Computed properties of Ta2W2GeSi7 (Imm2)

The starting structure is that of WSi2 (I4/mmm), with 1/2 of the W replaced by Ta and 1/8 of the Si replaced by Ge in one ordered arrangement.

We optimised the atoms and lattice with plane-wave r2SCAN in VASP, keeping the symmetry. For comparison we relaxed it with PBE (GPAW) and the machine-learned potential PET-OMat-S.

Computing times, on virtual CPUs of a shared server
Method | k-points | One run
r2SCAN (VASP) | 7×7×7 | not given
r2SCAN (GPAW) | 7×7×7 | 11 min on 8 CPUs
PBE (GPAW) | 7×7×7 | 4.1 min on 8 CPUs
r2SCAN+rVV10 (VASP) | 7×7×7 | not given
PET-OMat-S | n/a | under 1 s on 1 CPU
One run is the wall time to compute the 12-atom cell from scratch, at fixed geometry with those k-points, plus any analysis of its bands, orbitals and charges, which differs between methods.

The density of states is a broadened average over interpolated bands, and can be 20% or more from the value at the Fermi level itself.

The crystal is orthorhombic (Imm2). Its primitive cell in POSCAR format:
Ta2W2GeSi7
1.0
0 4.6058 0
-4.6068 0 0
2.3034 2.3029 8.0005
Si Ge Ta W
7 1 2 2
Direct
0.665 0.335 0.6701
0.0834 0.4166 0.8332
0.9187 0.5813 0.1626
0.3325 0.6675 0.335
0.1667 0.8333 0.6665
0.5833 0.9167 0.8334
0.4183 0.0817 0.1634
0.8335 0.1665 0.3331
0.249 0.251 0.5021
0.4996 0.5004 0.0008
0.0018 0.9982 0.9965
0.7483 0.7517 0.5034

At 0 K, PET-OMat-S finds no imaginary vibration in a supercell of 48 atoms.

Method | Formation energy (eV/atom) | Volume per atom (Å³) | Bulk modulus (GPa) | Density of states within 0.4 eV of E_F (states/eV per atom)
r2SCAN | n/a | 14.15 | n/a | 0.24
PBE | −0.321 | 14.44 | n/a | 0.26
PET-OMat-S | −0.305 | 14.41 | 187 | n/a

It has no band gap in r2SCAN, and the states at the Fermi level are mainly W d and Ta d. Local-orbital AM05 in the program SIESTA disagrees on the formation energy, giving −0.475 eV/atom.